Relaxed structures: Pd3Cu3Ga2

One point defect at a time was put into Pd3Cu3Ga2: Cu vacancy (next to 4 Cu, 4 Ga and 4 Pd); Pd-on-Ga antisite. The perfect cell has 32 atoms. Its lattice was held, and the atoms relaxed.

A neutral Cu vacancy (next to 4 Cu, 4 Ga and 4 Pd) in Pd3Cu3Ga2 (Pmmm), 32-atom cell, relaxed in r2SCAN (VASP):
{"group": "Fmmm", "cell": {"a": 7.832, "b": 14.319, "c": 15.351}, "sites": [["Cu", "4b", 0, 0, 0.5], ["Cu", "8i", 0, 0, 0.248], ["Cu", "16m", 0, 0.1206, 0.1244], ["Cu", "16m", 0, 0.1225, 0.3754], ["Ga", "16k", 0.25, 0.1258, 0.25], ["Ga", "16o", 0.2449, 0.1231, 0], ["Pd", "8c", 0, 0.25, 0.25], ["Pd", "8h", 0, 0.249, 0], ["Pd", "16j", 0.25, 0.25, 0.1244], ["Pd", "16n", 0.2474, 0, 0.3747]]}

A neutral Cu vacancy (next to 4 Cu, 4 Ga and 4 Pd) in Pd3Cu3Ga2 (Pmmm), 32-atom cell, relaxed in PBEsol (VASP):
{"group": "Fmmm", "cell": {"a": 7.766, "b": 14.286, "c": 15.259}, "sites": [["Cu", "4b", 0, 0, 0.5], ["Cu", "8i", 0, 0, 0.248], ["Cu", "16m", 0, 0.121, 0.1242], ["Cu", "16m", 0, 0.1227, 0.3754], ["Ga", "16k", 0.25, 0.1259, 0.25], ["Ga", "16o", 0.2436, 0.1228, 0], ["Pd", "8c", 0, 0.25, 0.25], ["Pd", "8h", 0, 0.2497, 0], ["Pd", "16j", 0.25, 0.25, 0.1244], ["Pd", "16n", 0.2474, 0, 0.3744]]}

A neutral Pd-on-Ga antisite in Pd3Cu3Ga2 (Pmmm), 32-atom cell, relaxed in r2SCAN (VASP):
{"group": "Fmm2", "cell": {"a": 7.832, "b": 15.351, "c": 14.319}, "sites": [["Cu", "8b", 0.25, 0.25, 0.1277], ["Cu", "8d", 0.2498, 0, 0.6224], ["Cu", "16e", 0.2453, 0.122, 0.7471], ["Cu", "16e", 0.2485, 0.127, 0.003], ["Ga", "4a", 0, 0, 0.0003], ["Ga", "4a", 0, 0, 0.2517], ["Ga", "4a", 0, 0, 0.5014], ["Ga", "8c", 0, 0.2479, 0.7515], ["Ga", "8c", 0, 0.2487, 0.9979], ["Pd", "4a", 0, 0, 0.744], ["Pd", "8b", 0.25, 0.25, 0.3717], ["Pd", "8c", 0, 0.125, 0.879], ["Pd", "8c", 0, 0.1257, 0.127], ["Pd", "8c", 0, 0.1258, 0.3739], ["Pd", "8c", 0, 0.1313, 0.6196], ["Pd", "8d", 0.2469, 0, 0.3803]]}

A neutral Pd-on-Ga antisite in Pd3Cu3Ga2 (Pmmm), 32-atom cell, relaxed in PBEsol (VASP):
{"group": "Fmm2", "cell": {"a": 7.766, "b": 15.259, "c": 14.286}, "sites": [["Cu", "8b", 0.25, 0.25, 0.1275], ["Cu", "8d", 0.2493, 0, 0.6227], ["Cu", "16e", 0.2453, 0.1221, 0.7474], ["Cu", "16e", 0.2487, 0.1268, 0.0027], ["Ga", "4a", 0, 0, 0.0004], ["Ga", "4a", 0, 0, 0.2516], ["Ga", "4a", 0, 0, 0.5011], ["Ga", "8c", 0, 0.2483, 0.7513], ["Ga", "8c", 0, 0.2488, 0.998], ["Pd", "4a", 0, 0, 0.7446], ["Pd", "8b", 0.25, 0.25, 0.372], ["Pd", "8c", 0, 0.1249, 0.8787], ["Pd", "8c", 0, 0.1256, 0.1268], ["Pd", "8c", 0, 0.1257, 0.374], ["Pd", "8c", 0, 0.1308, 0.6201], ["Pd", "8d", 0.2474, 0, 0.3797]]}
